Relaxed structures: SrScSb

In SrScSb, one Sc atom in 10 was replaced by Ti, Zr or Hf. All runs used one cell of 30 atoms, in which the atoms and the lattice relaxed.

Ti substituting for Sc in SrScSb (I4/mmm), 1 in 10, spin-polarized, relaxed in r2SCAN:
{"group": "C2/m", "cell": {"a": 14.649, "b": 16.874, "c": 10.361, "beta": 134.97}, "sites": [["Sb", "4h", 0, 0.3786, 0.5], ["Sb", "8j", 0.101, 0.1213, 0.8998], ["Sb", "8j", 0.1995, 0.3776, 0.2988], ["Sc", "2a", 0, 0, 0], ["Sc", "4i", 0.0945, 0.5, 0.386], ["Sc", "4i", 0.1014, 0, 0.4011], ["Sc", "4i", 0.202, 0.5, 0.7975], ["Sc", "4i", 0.2107, 0, 0.8115], ["Sr", "4h", 0, 0.1703, 0.5], ["Sr", "8j", 0.0985, 0.3286, 0.9009], ["Sr", "8j", 0.2001, 0.171, 0.3008], ["Ti", "2b", 0, 0.5, 0]]}

Ti substituting for Sc in SrScSb (I4/mmm), 1 in 10, spin-polarized, relaxed in PBEsol:
{"group": "C2/m", "cell": {"a": 14.39, "b": 16.734, "c": 10.178, "beta": 134.81}, "sites": [["Sb", "4h", 0, 0.3794, 0.5], ["Sb", "8j", 0.0979, 0.1207, 0.9009], ["Sb", "8j", 0.2009, 0.3803, 0.3019], ["Sc", "2b", 0, 0.5, 0], ["Sc", "4i", 0.0938, 0.5, 0.3923], ["Sc", "4i", 0.1013, 0, 0.3873], ["Sc", "4i", 0.1989, 0, 0.8007], ["Sc", "4i", 0.2107, 0.5, 0.8026], ["Sr", "4h", 0, 0.1706, 0.5], ["Sr", "8j", 0.1015, 0.3283, 0.9012], ["Sr", "8j", 0.1993, 0.1734, 0.2987], ["Ti", "2a", 0, 0, 0]]}

Zr substituting for Sc in SrScSb (I4/mmm), 1 in 10, relaxed in r2SCAN:
{"group": "C2/m", "cell": {"a": 14.672, "b": 16.873, "c": 10.377, "beta": 134.95}, "sites": [["Sb", "4h", 0, 0.3793, 0.5], ["Sb", "8j", 0.1016, 0.12, 0.9014], ["Sb", "8j", 0.2007, 0.3777, 0.3007], ["Sc", "2a", 0, 0, 0], ["Sc", "4i", 0.0955, 0.5, 0.3844], ["Sc", "4i", 0.0976, 0, 0.4002], ["Sc", "4i", 0.1994, 0.5, 0.7966], ["Sc", "4i", 0.2137, 0, 0.8115], ["Sr", "4h", 0, 0.1704, 0.5], ["Sr", "8j", 0.0993, 0.3266, 0.8991], ["Sr", "8j", 0.2001, 0.1703, 0.3009], ["Zr", "2b", 0, 0.5, 0]]}

Zr substituting for Sc in SrScSb (I4/mmm), 1 in 10, relaxed in PBEsol:
{"group": "C2/m", "cell": {"a": 14.452, "b": 16.739, "c": 10.221, "beta": 134.99}, "sites": [["Sb", "4g", 0, 0.1199, 0], ["Sb", "8j", 0.0994, 0.3779, 0.3992], ["Sb", "8j", 0.2004, 0.1191, 0.802], ["Sc", "2c", 0, 0, 0.5], ["Sc", "4i", 0.0961, 0, 0.8967], ["Sc", "4i", 0.0981, 0.5, 0.8845], ["Sc", "4i", 0.1965, 0.5, 0.2955], ["Sc", "4i", 0.2117, 0, 0.3072], ["Sr", "4g", 0, 0.3286, 0], ["Sr", "8j", 0.1011, 0.1709, 0.4012], ["Sr", "8j", 0.1999, 0.3259, 0.799], ["Zr", "2d", 0, 0.5, 0.5]]}

Hf substituting for Sc in SrScSb (I4/mmm), 1 in 10, relaxed in r2SCAN:
{"group": "C2/m", "cell": {"a": 14.656, "b": 16.843, "c": 10.365, "beta": 134.86}, "sites": [["Hf", "2a", 0, 0, 0], ["Sb", "4h", 0, 0.379, 0.5], ["Sb", "8j", 0.0993, 0.1216, 0.8997], ["Sb", "8j", 0.2, 0.3799, 0.3011], ["Sc", "2b", 0, 0.5, 0], ["Sc", "4i", 0.0948, 0.5, 0.3946], ["Sc", "4i", 0.0997, 0, 0.385], ["Sc", "4i", 0.1974, 0, 0.7957], ["Sc", "4i", 0.2114, 0.5, 0.8047], ["Sr", "4h", 0, 0.1701, 0.5], ["Sr", "8j", 0.101, 0.3292, 0.9009], ["Sr", "8j", 0.2005, 0.173, 0.3001]]}

Hf substituting for Sc in SrScSb (I4/mmm), 1 in 10, relaxed in PBEsol:
{"group": "C2/m", "cell": {"a": 14.433, "b": 16.713, "c": 10.211, "beta": 134.86}, "sites": [["Hf", "2d", 0, 0.5, 0.5], ["Sb", "4g", 0, 0.1201, 0], ["Sb", "8j", 0.099, 0.3787, 0.3995], ["Sb", "8j", 0.2001, 0.1193, 0.8014], ["Sc", "2c", 0, 0, 0.5], ["Sc", "4i", 0.0947, 0, 0.8947], ["Sc", "4i", 0.0995, 0.5, 0.886], ["Sc", "4i", 0.1971, 0.5, 0.2961], ["Sc", "4i", 0.2112, 0, 0.3055], ["Sr", "4g", 0, 0.3287, 0], ["Sr", "8j", 0.1011, 0.1714, 0.4012], ["Sr", "8j", 0.2001, 0.3263, 0.7995]]}
